Relaxed structures: TaAs

Shear strain was applied to TaAs between [110] and [001]. The strain is the decrease of the right angle between them, in hundredths of a radian. Only the atoms relaxed in the strained cells.

TaAs (I41md), relaxed in SOGGA (VASP):
{"group": "I4_1md", "cell": {"a": 3.424, "c": 11.554}, "sites": [["As", "4a", 0, 0, 0.5823], ["Ta", "4a", 0, 0, 0.0004]]}

TaAs (I41md), relaxed in HSE06 (our DFT code):
{"group": "I4_1md", "cell": {"a": 3.433, "c": 11.66}, "sites": [["As", "4a", 0, 0, 0.5825], ["Ta", "4a", 0, 0, 0.0002]]}

TaAs (I41md), relaxed in HSEsol (our DFT code):
{"group": "I4_1md", "cell": {"a": 3.412, "c": 11.572}, "sites": [["As", "4a", 0, 0, 0.5825], ["Ta", "4a", 0, 0, 0.0002]]}

TaAs (I41md), +1.8% shear strain between [110] and [001], relaxed in r2SCAN (our DFT code):
{"group": "Cc", "cell": {"a": 4.863, "b": 4.863, "c": 6.314, "beta": 111.61}, "sites": [["As", "4a", 0.4564, 0.1224, 0.1654], ["Ta", "4a", 0.3763, 0.3783, 0.5]]}

TaAs (I41md), +1.8% shear strain between [110] and [001], relaxed in PBEsol (our DFT code):
{"group": "Cc", "cell": {"a": 4.847, "b": 4.847, "c": 6.245, "beta": 111.8}, "sites": [["As", "4a", 0.456, 0.1221, 0.1647], ["Ta", "4a", 0.3767, 0.3785, 0.5007]]}

TaAs (I41md), +1.8% shear strain between [110] and [001], relaxed in SOGGA (VASP):
{"group": "Cc", "cell": {"a": 4.842, "b": 4.842, "c": 6.224, "beta": 111.86}, "sites": [["As", "4a", 0.4558, 0.122, 0.1645], ["Ta", "4a", 0.3769, 0.3786, 0.5009]]}

TaAs (I41md), +1.8% shear strain between [110] and [001], relaxed in LDA (GPAW):
{"group": "Cc", "cell": {"a": 4.817, "b": 4.816, "c": 6.209, "beta": 111.79}, "sites": [["As", "4a", 0.456, 0.1222, 0.1648], ["Ta", "4a", 0.3767, 0.3784, 0.5006]]}

TaAs (I41md), +1.8% shear strain between [110] and [001], relaxed in HSE06 (our DFT code):
{"group": "Cc", "cell": {"a": 4.855, "b": 4.855, "c": 6.276, "beta": 111.72}, "sites": [["As", "4a", 0.4561, 0.1223, 0.1652], ["Ta", "4a", 0.3766, 0.3786, 0.5002]]}

TaAs (I41md), +1.8% shear strain between [110] and [001], relaxed in HSEsol (our DFT code):
{"group": "Cc", "cell": {"a": 4.825, "b": 4.825, "c": 6.229, "beta": 111.75}, "sites": [["As", "4a", 0.456, 0.1223, 0.165], ["Ta", "4a", 0.3767, 0.3786, 0.5004]]}

TaAs (I41md), +3.6% shear strain between [110] and [001], relaxed in r2SCAN (our DFT code):
{"group": "Cc", "cell": {"a": 4.864, "b": 4.863, "c": 6.274, "beta": 110.73}, "sites": [["As", "4a", 0.4553, 0.1199, 0.1654], ["Ta", "4a", 0.3774, 0.3814, 0.5]]}

TaAs (I41md), +3.6% shear strain between [110] and [001], relaxed in PBEsol (our DFT code):
{"group": "Cc", "cell": {"a": 4.848, "b": 4.847, "c": 6.205, "beta": 110.91}, "sites": [["As", "4a", 0.4549, 0.1193, 0.1648], ["Ta", "4a", 0.3778, 0.3817, 0.5006]]}

TaAs (I41md), +3.6% shear strain between [110] and [001], relaxed in SOGGA (VASP):
{"group": "Cc", "cell": {"a": 4.843, "b": 4.842, "c": 6.184, "beta": 110.97}, "sites": [["As", "4a", 0.4547, 0.1192, 0.1646], ["Ta", "4a", 0.378, 0.3817, 0.5008]]}

TaAs (I41md), +3.6% shear strain between [110] and [001], relaxed in LDA (GPAW):
{"group": "Cc", "cell": {"a": 4.817, "b": 4.816, "c": 6.17, "beta": 110.9}, "sites": [["As", "4a", 0.4549, 0.1194, 0.1648], ["Ta", "4a", 0.3778, 0.3816, 0.5006]]}

TaAs (I41md), +3.6% shear strain between [110] and [001], relaxed in HSE06 (our DFT code):
{"group": "Cc", "cell": {"a": 4.856, "b": 4.855, "c": 6.236, "beta": 110.84}, "sites": [["As", "4a", 0.4551, 0.1197, 0.1652], ["Ta", "4a", 0.3776, 0.3816, 0.5002]]}

TaAs (I41md), +3.6% shear strain between [110] and [001], relaxed in HSEsol (our DFT code):
{"group": "Cc", "cell": {"a": 4.826, "b": 4.825, "c": 6.189, "beta": 110.87}, "sites": [["As", "4a", 0.455, 0.1196, 0.1651], ["Ta", "4a", 0.3777, 0.3816, 0.5003]]}

TaAs (I41md), +5.4% shear strain between [110] and [001], relaxed in r2SCAN (our DFT code):
{"group": "Cc", "cell": {"a": 4.865, "b": 4.863, "c": 6.235, "beta": 109.84}, "sites": [["As", "4a", 0.4544, 0.1175, 0.1655], ["Ta", "4a", 0.3783, 0.3842, 0.4999]]}

TaAs (I41md), +5.4% shear strain between [110] and [001], relaxed in PBEsol (our DFT code):
{"group": "Cc", "cell": {"a": 4.849, "b": 4.847, "c": 6.166, "beta": 110.02}, "sites": [["As", "4a", 0.4539, 0.1166, 0.1649], ["Ta", "4a", 0.3788, 0.3845, 0.5005]]}

TaAs (I41md), +5.4% shear strain between [110] and [001], relaxed in SOGGA (VASP):
{"group": "Cc", "cell": {"a": 4.844, "b": 4.842, "c": 6.144, "beta": 110.08}, "sites": [["As", "4a", 0.4537, 0.1163, 0.1647], ["Ta", "4a", 0.379, 0.3847, 0.5007]]}

TaAs (I41md), +5.4% shear strain between [110] and [001], relaxed in LDA (GPAW):
{"group": "Cc", "cell": {"a": 4.818, "b": 4.816, "c": 6.13, "beta": 110.01}, "sites": [["As", "4a", 0.4539, 0.1166, 0.1649], ["Ta", "4a", 0.3788, 0.3845, 0.5005]]}

TaAs (I41md), +5.4% shear strain between [110] and [001], relaxed in HSE06 (our DFT code):
{"group": "Cc", "cell": {"a": 4.857, "b": 4.855, "c": 6.196, "beta": 109.95}, "sites": [["As", "4a", 0.4541, 0.1172, 0.1653], ["Ta", "4a", 0.3786, 0.3844, 0.5001]]}

TaAs (I41md), +5.4% shear strain between [110] and [001], relaxed in HSEsol (our DFT code):
{"group": "Cc", "cell": {"a": 4.827, "b": 4.825, "c": 6.15, "beta": 109.98}, "sites": [["As", "4a", 0.454, 0.117, 0.1652], ["Ta", "4a", 0.3787, 0.3845, 0.5002]]}
